Relaxed structures: Hf3ZrTiN5

Biaxial strain was applied to Hf3ZrTiN5 in the (001) plane. Positive strain is tensile. Indices refer to the conventional cell of the ordered crystal (Imm2). The atoms and the rest of the lattice relaxed, so that the only stress is the imposed one.

Hf3ZrTiN5 (Imm2), relaxed in r2SCAN (VASP):
{"group": "Imm2", "cell": {"a": 3.17, "b": 4.486, "c": 15.865}, "sites": [["Hf", "2a", 0, 0, 0.3974], ["Hf", "2a", 0, 0, 0.6022], ["Hf", "2a", 0, 0, 0.9983], ["N", "2b", 0, 0.5, 0.2016], ["N", "2b", 0, 0.5, 0.3982], ["N", "2b", 0, 0.5, 0.5972], ["N", "2b", 0, 0.5, 0.8033], ["N", "2b", 0, 0.5, 0.9999], ["Ti", "2a", 0, 0, 0.799], ["Zr", "2a", 0, 0, 0.2029]]}

Hf3ZrTiN5 (Imm2), relaxed in PBE (VASP):
{"group": "Imm2", "cell": {"a": 3.183, "b": 4.504, "c": 15.925}, "sites": [["Hf", "2a", 0, 0, 0.3974], ["Hf", "2a", 0, 0, 0.6022], ["Hf", "2a", 0, 0, 0.9982], ["N", "2b", 0, 0.5, 0.2021], ["N", "2b", 0, 0.5, 0.3977], ["N", "2b", 0, 0.5, 0.5976], ["N", "2b", 0, 0.5, 0.8028], ["N", "2b", 0, 0.5, 0], ["Ti", "2a", 0, 0, 0.7991], ["Zr", "2a", 0, 0, 0.2028]]}

Hf3ZrTiN5 (Imm2), -1.5% biaxial strain in the (001) plane, relaxed in r2SCAN (VASP):
{"group": "Imm2", "cell": {"a": 3.123, "b": 4.419, "c": 16.032}, "sites": [["Hf", "2a", 0, 0, 0.3973], ["Hf", "2a", 0, 0, 0.6019], ["Hf", "2a", 0, 0, 0.9985], ["N", "2b", 0, 0.5, 0.2018], ["N", "2b", 0, 0.5, 0.398], ["N", "2b", 0, 0.5, 0.5974], ["N", "2b", 0, 0.5, 0.8033], ["N", "2b", 0, 0.5, 0.9997], ["Ti", "2a", 0, 0, 0.799], ["Zr", "2a", 0, 0, 0.2031]]}

Hf3ZrTiN5 (Imm2), -1.5% biaxial strain in the (001) plane, relaxed in PBE (VASP):
{"group": "Imm2", "cell": {"a": 3.135, "b": 4.436, "c": 16.093}, "sites": [["Hf", "2a", 0, 0, 0.3973], ["Hf", "2a", 0, 0, 0.602], ["Hf", "2a", 0, 0, 0.9984], ["N", "2b", 0, 0.5, 0.2023], ["N", "2b", 0, 0.5, 0.3976], ["N", "2b", 0, 0.5, 0.5978], ["N", "2b", 0, 0.5, 0.8028], ["N", "2b", 0, 0.5, 0.9998], ["Ti", "2a", 0, 0, 0.7991], ["Zr", "2a", 0, 0, 0.203]]}

Hf3ZrTiN5 (Imm2), -0.75% biaxial strain in the (001) plane, relaxed in r2SCAN (VASP):
{"group": "Imm2", "cell": {"a": 3.147, "b": 4.452, "c": 15.948}, "sites": [["Hf", "2a", 0, 0, 0.3974], ["Hf", "2a", 0, 0, 0.6021], ["Hf", "2a", 0, 0, 0.9984], ["N", "2b", 0, 0.5, 0.2017], ["N", "2b", 0, 0.5, 0.3981], ["N", "2b", 0, 0.5, 0.5973], ["N", "2b", 0, 0.5, 0.8033], ["N", "2b", 0, 0.5, 0.9998], ["Ti", "2a", 0, 0, 0.799], ["Zr", "2a", 0, 0, 0.203]]}

Hf3ZrTiN5 (Imm2), -0.75% biaxial strain in the (001) plane, relaxed in PBE (VASP):
{"group": "Imm2", "cell": {"a": 3.159, "b": 4.47, "c": 16.008}, "sites": [["Hf", "2a", 0, 0, 0.3974], ["Hf", "2a", 0, 0, 0.6021], ["Hf", "2a", 0, 0, 0.9983], ["N", "2b", 0, 0.5, 0.2022], ["N", "2b", 0, 0.5, 0.3976], ["N", "2b", 0, 0.5, 0.5977], ["N", "2b", 0, 0.5, 0.8028], ["N", "2b", 0, 0.5, 0.9999], ["Ti", "2a", 0, 0, 0.7991], ["Zr", "2a", 0, 0, 0.2029]]}

Hf3ZrTiN5 (Imm2), +0.75% biaxial strain in the (001) plane, relaxed in r2SCAN (VASP):
{"group": "Imm2", "cell": {"a": 3.194, "b": 4.52, "c": 15.785}, "sites": [["Hf", "2a", 0, 0, 0.3974], ["Hf", "2a", 0, 0, 0.6024], ["Hf", "2a", 0, 0, 0.9982], ["N", "2b", 0, 0.5, 0], ["N", "2b", 0, 0.5, 0.2015], ["N", "2b", 0, 0.5, 0.3983], ["N", "2b", 0, 0.5, 0.5971], ["N", "2b", 0, 0.5, 0.8033], ["Ti", "2a", 0, 0, 0.7989], ["Zr", "2a", 0, 0, 0.2028]]}

Hf3ZrTiN5 (Imm2), +0.75% biaxial strain in the (001) plane, relaxed in PBE (VASP):
{"group": "Imm2", "cell": {"a": 3.207, "b": 4.537, "c": 15.844}, "sites": [["Hf", "2a", 0, 0, 0.3975], ["Hf", "2a", 0, 0, 0.6024], ["Hf", "2a", 0, 0, 0.9982], ["N", "2b", 0, 0.5, 0], ["N", "2b", 0, 0.5, 0.202], ["N", "2b", 0, 0.5, 0.3978], ["N", "2b", 0, 0.5, 0.5975], ["N", "2b", 0, 0.5, 0.8028], ["Ti", "2a", 0, 0, 0.7991], ["Zr", "2a", 0, 0, 0.2027]]}

Hf3ZrTiN5 (Imm2), +1.5% biaxial strain in the (001) plane, relaxed in r2SCAN (VASP):
{"group": "Imm2", "cell": {"a": 3.218, "b": 4.553, "c": 15.706}, "sites": [["Hf", "2a", 0, 0, 0.3974], ["Hf", "2a", 0, 0, 0.6026], ["Hf", "2a", 0, 0, 0.9981], ["N", "2b", 0, 0.5, 0.0001], ["N", "2b", 0, 0.5, 0.2013], ["N", "2b", 0, 0.5, 0.3984], ["N", "2b", 0, 0.5, 0.597], ["N", "2b", 0, 0.5, 0.8033], ["Ti", "2a", 0, 0, 0.7989], ["Zr", "2a", 0, 0, 0.2027]]}

Hf3ZrTiN5 (Imm2), +1.5% biaxial strain in the (001) plane, relaxed in PBE (VASP):
{"group": "Imm2", "cell": {"a": 3.231, "b": 4.571, "c": 15.764}, "sites": [["Hf", "2a", 0, 0, 0.3975], ["Hf", "2a", 0, 0, 0.6026], ["Hf", "2a", 0, 0, 0.998], ["N", "2b", 0, 0.5, 0.0001], ["N", "2b", 0, 0.5, 0.2019], ["N", "2b", 0, 0.5, 0.3979], ["N", "2b", 0, 0.5, 0.5975], ["N", "2b", 0, 0.5, 0.8028], ["Ti", "2a", 0, 0, 0.7991], ["Zr", "2a", 0, 0, 0.2026]]}

Hf3ZrTiN5 (Imm2), +1.5% biaxial strain in the (001) plane, other dimensions held, relaxed in r2SCAN (VASP):
{"group": "Imm2", "cell": {"a": 3.218, "b": 4.553, "c": 15.866}, "sites": [["Hf", "2a", 0, 0, 0.3973], ["Hf", "2a", 0, 0, 0.6025], ["Hf", "2a", 0, 0, 0.9983], ["N", "2b", 0, 0.5, 0], ["N", "2b", 0, 0.5, 0.2011], ["N", "2b", 0, 0.5, 0.3987], ["N", "2b", 0, 0.5, 0.597], ["N", "2b", 0, 0.5, 0.8035], ["Ti", "2a", 0, 0, 0.7988], ["Zr", "2a", 0, 0, 0.2029]]}

Hf3ZrTiN5 (Imm2), +1.5% biaxial strain in the (001) plane, other dimensions held, relaxed in PBE (VASP):
{"group": "Imm2", "cell": {"a": 3.231, "b": 4.571, "c": 15.925}, "sites": [["Hf", "2a", 0, 0, 0.3974], ["Hf", "2a", 0, 0, 0.6024], ["Hf", "2a", 0, 0, 0.9982], ["N", "2b", 0, 0.5, 0], ["N", "2b", 0, 0.5, 0.2016], ["N", "2b", 0, 0.5, 0.3982], ["N", "2b", 0, 0.5, 0.5975], ["N", "2b", 0, 0.5, 0.8029], ["Ti", "2a", 0, 0, 0.799], ["Zr", "2a", 0, 0, 0.2028]]}
